Relaxed structures: Fe5ZnO8

A uniaxial stress strained Fe5ZnO8 along [110]. Positive strain is tensile. The atoms and the rest of the lattice relaxed, so that the only stress is the imposed one.

Fe5ZnO8 (F-43m), spin-polarized, relaxed in PBE (VASP):
{"group": "F-43m", "cell": {"a": 8.463}, "sites": [["Fe", "4d", 0.25, 0.25, 0.75], ["Fe", "16e", 0.1256, 0.1256, 0.1256], ["O", "16e", 0.1202, 0.1202, 0.8798], ["O", "16e", 0.1342, 0.1342, 0.3658], ["Zn", "4b", 0, 0, 0.5]]}

Fe5ZnO8 (F-43m), -2.4% uniaxial strain along [110], spin-polarized, relaxed in PBE (VASP):
{"group": "Imm2", "cell": {"a": 5.841, "b": 6.016, "c": 8.557}, "sites": [["Fe", "2b", 0, 0.5, 0.2474], ["Fe", "4c", 0.2497, 0.5, 0.6257], ["Fe", "4d", 0, 0.2514, 0.8743], ["O", "4c", 0.2338, 0.5, 0.8643], ["O", "4c", 0.2413, 0, 0.881], ["O", "4d", 0, 0.2427, 0.1185], ["O", "4d", 0, 0.2667, 0.6358], ["Zn", "2a", 0, 0, 0.5036]]}

Fe5ZnO8 (F-43m), -1.2% uniaxial strain along [110], spin-polarized, relaxed in PBE (VASP):
{"group": "Imm2", "cell": {"a": 5.913, "b": 6.0, "c": 8.511}, "sites": [["Fe", "2b", 0, 0.5, 0.2487], ["Fe", "4c", 0.2493, 0.5, 0.6257], ["Fe", "4d", 0, 0.2512, 0.8743], ["O", "4c", 0.2326, 0.5, 0.8651], ["O", "4c", 0.2408, 0, 0.8803], ["O", "4d", 0, 0.2415, 0.1194], ["O", "4d", 0, 0.2676, 0.6349], ["Zn", "2a", 0, 0, 0.5018]]}

Fe5ZnO8 (F-43m), +1.2% uniaxial strain along [110], spin-polarized, relaxed in PBE (VASP):
{"group": "Imm2", "cell": {"a": 5.97, "b": 6.056, "c": 8.415}, "sites": [["Fe", "2b", 0, 0.5, 0.7514], ["Fe", "4c", 0.2489, 0.5, 0.3746], ["Fe", "4d", 0, 0.2517, 0.1255], ["O", "4c", 0.231, 0.5, 0.1335], ["O", "4c", 0.2395, 0, 0.1209], ["O", "4d", 0, 0.2402, 0.8793], ["O", "4d", 0, 0.2692, 0.3664], ["Zn", "2a", 0, 0, 0.4982]]}

Fe5ZnO8 (F-43m), +2.4% uniaxial strain along [110], spin-polarized, relaxed in PBE (VASP):
{"group": "Imm2", "cell": {"a": 5.957, "b": 6.128, "c": 8.365}, "sites": [["Fe", "2b", 0, 0.5, 0.2473], ["Fe", "4c", 0.249, 0.5, 0.6253], ["Fe", "4d", 0, 0.2522, 0.8747], ["O", "4c", 0.2304, 0.5, 0.8671], ["O", "4c", 0.2387, 0, 0.8784], ["O", "4d", 0, 0.24, 0.1211], ["O", "4d", 0, 0.27, 0.633], ["Zn", "2a", 0, 0, 0.5036]]}

Fe5ZnO8 (F-43m), +2.4% uniaxial strain along [110], other dimensions held, spin-polarized, relaxed in PBE (VASP):
{"group": "Imm2", "cell": {"a": 5.984, "b": 6.128, "c": 8.463}, "sites": [["Fe", "2b", 0, 0.5, 0.2479], ["Fe", "4c", 0.2487, 0.5, 0.6255], ["Fe", "4d", 0, 0.2523, 0.8745], ["O", "4c", 0.2307, 0.5, 0.8662], ["O", "4c", 0.2393, 0, 0.8792], ["O", "4d", 0, 0.2405, 0.1203], ["O", "4d", 0, 0.2696, 0.634], ["Zn", "2a", 0, 0, 0.5029]]}
